Relaxed structures: Al4N3P

In Al4N3P, every Al atom was replaced by Ga or In. Each began in the structure of Al4N3P, and the atoms and the lattice relaxed within its symmetry.

In4N3P (Cm), relaxed in LDA (GPAW):
{"group": "Cm", "cell": {"a": 13.442, "b": 3.639, "c": 6.293, "beta": 117.43}, "sites": [["In", "2a", 0.018, 0, 0.3439], ["In", "2a", 0.2284, 0, 0.8706], ["In", "2a", 0.2519, 0.5, 0.4431], ["In", "2a", 0.496, 0, 0.8372], ["N", "2a", 0.0493, 0, 0.7186], ["N", "2a", 0.0709, 0.5, 0.2371], ["N", "2a", 0.3106, 0, 0.6483], ["P", "2a", 0.3148, 0.5, 0.1412]]}

Ga4N3P (Cm), held on the lattice of Al4N3P, relaxed in r2SCAN (VASP):
{"group": "Cm", "cell": {"a": 12.062, "b": 3.29, "c": 5.699, "beta": 117.29}, "sites": [["Ga", "2a", 0.018, 0, 0.3441], ["Ga", "2a", 0.2287, 0, 0.8694], ["Ga", "2a", 0.2518, 0.5, 0.4446], ["Ga", "2a", 0.4968, 0, 0.8379], ["N", "2a", 0.0496, 0, 0.7181], ["N", "2a", 0.071, 0.5, 0.2383], ["N", "2a", 0.3107, 0, 0.648], ["P", "2a", 0.3135, 0.5, 0.1396]]}

Ga4N3P (Cm), held on the lattice of Al4N3P, relaxed in PBEsol (VASP):
{"group": "Cm", "cell": {"a": 12.064, "b": 3.296, "c": 5.699, "beta": 117.15}, "sites": [["Ga", "2a", 0.0184, 0, 0.3445], ["Ga", "2a", 0.228, 0, 0.8684], ["Ga", "2a", 0.252, 0.5, 0.4452], ["Ga", "2a", 0.4966, 0, 0.838], ["N", "2a", 0.0492, 0, 0.7181], ["N", "2a", 0.0713, 0.5, 0.2389], ["N", "2a", 0.3107, 0, 0.6478], ["P", "2a", 0.3137, 0.5, 0.1391]]}

Ga4N3P (Cm), held on the lattice of Al4N3P, relaxed in LDA (GPAW):
{"group": "Cm", "cell": {"a": 11.995, "b": 3.275, "c": 5.662, "beta": 117.17}, "sites": [["Ga", "2a", 0.0039, 0.5, 0.1607], ["Ga", "2a", 0.2466, 0, 0.5538], ["Ga", "2a", 0.2737, 0.5, 0.132], ["Ga", "2a", 0.4803, 0.5, 0.6552], ["N", "2a", 0.1888, 0.5, 0.3507], ["N", "2a", 0.428, 0, 0.7631], ["N", "2a", 0.4534, 0.5, 0.2837], ["P", "2a", 0.1853, 0, 0.8608]]}
